Computed properties of Ru5RhCo10 (C222)

Ru5RhCo10 was modelled from Rh3Co5 (I-4m2) by replacing 83.3% of the Rh by Ir in an ordered pattern, then replacing Ir by Ru.

Structure relaxed by PBEsol in the program VASP. Also run on that structure: r2SCAN (VASP). Relaxed separately: the machine-learned potential PET-OMat-S.

Computing times, on virtual CPUs of a shared Intel Xeon server
Method | k-points | One run
PBEsol (VASP) | 6×6×6 | 6.9 min on 16 CPUs
r2SCAN (VASP) | 6×6×6 | 12 min on 16 CPUs
PET-OMat-S | n/a | under 1 s on 1 CPU
One run is the wall time to compute the 16-atom cell from scratch, at fixed geometry with those k-points, plus any analysis of its bands, orbitals and charges, which differs between methods.

In a related crystal, the spin moment per atom still moved on a denser k-mesh. The spins were started parallel, and another order may lie lower.

The crystal is orthorhombic (C222). Its primitive cell in POSCAR format:
Ru5RhCo10
1.0
-3.5589 3.5589 0
-3.5586 -3.5586 0
1.7793 1.7793 7.166
Co Rh Ru
10 1 5
Direct
0 0 0
0.5 0.5 0
0 0.2479 0.4959
0.5 0.749 0.4981
0.5 0.251 0.5019
0 0.7521 0.5041
0.7502 0.8788 0.2595
0.2498 0.3808 0.2595
0.7502 0.1212 0.7405
0.2498 0.6192 0.7405
0 0.5 0
0.5 0 0
0.7484 0.3748 0.2533
0.2516 0.8785 0.2533
0.7484 0.6252 0.7467
0.2516 0.1215 0.7467

Property | Method and value
Formation energy (eV/atom) | PBEsol gives 0.134, PET-OMat-S gives 0.148
Spin moment per atom (μB) | PBEsol gives 0.46, r2SCAN gives 1.43
Volume per atom (Å³) | PBEsol gives 11.34, PET-OMat-S gives 11.81
Bulk modulus (GPa) | PET-OMat-S gives 153

It has no band gap in PBEsol, and the states at the Fermi level are mainly Co d and Ru d.

At 0 K, PET-OMat-S finds no imaginary vibration in a supercell of 64 atoms. In PBEsol it is unstable against its elements.